Crystal record: TaWB4 (P-6m2)

TaWB4 was built from NbWB4 (P-6m2; itself made from WB2 by substitution) by replacing Nb by Ta.

How was it computed?
Structure relaxed by PBE in the program GPAW. Relaxed separately: the machine-learned potential PET-OMat-S.

Computing times, on virtual CPUs of a shared server
Method | k-points | One run
PBE (GPAW) | 11×11×2 | 2.2 min on 2 CPUs
SCAN (VASP) | 11×11×2 | not given
PET-OMat-S | n/a | under 1 s on 1 CPU
One run is the wall time to compute the 12-atom cell from scratch, at fixed geometry with those k-points, plus any analysis of its bands, orbitals and charges, which differs between methods.

The density of states is a broadened average over interpolated bands, and can be 20% or more from the value at the Fermi level itself.

What does the calculation predict?
Property | Method and value
Formation energy (eV/atom) | PBE gives −0.502, PET-OMat-S gives −0.460
Volume per atom (Å³) | PBE gives 9.52, PET-OMat-S gives 9.53
Bulk modulus (GPa) | PET-OMat-S gives 295
Density of states within 0.4 eV of E_F (states/eV per atom) | PBE gives 0.23

It has no band gap in PBE, and the states at the Fermi level are mainly W d and Ta d.

What is known of its stability?
At 0 K, PET-OMat-S finds no imaginary vibration in a supercell of 48 atoms.

Where are the atoms?
Hexagonal, P-6m2 (No. 187), with a = 3.034 Å, c = 14.333 Å
B 2i (2/3, 1/3, 0.2762), 2g (0, 0, 0.2340), 1c (1/3, 2/3, 0), 1a (0, 0, 0), 1f (2/3, 1/3, 1/2), 1d (1/3, 2/3, 1/2)
Ta 2i (2/3, 1/3, 0.1176)
W 2g (0, 0, 0.3886)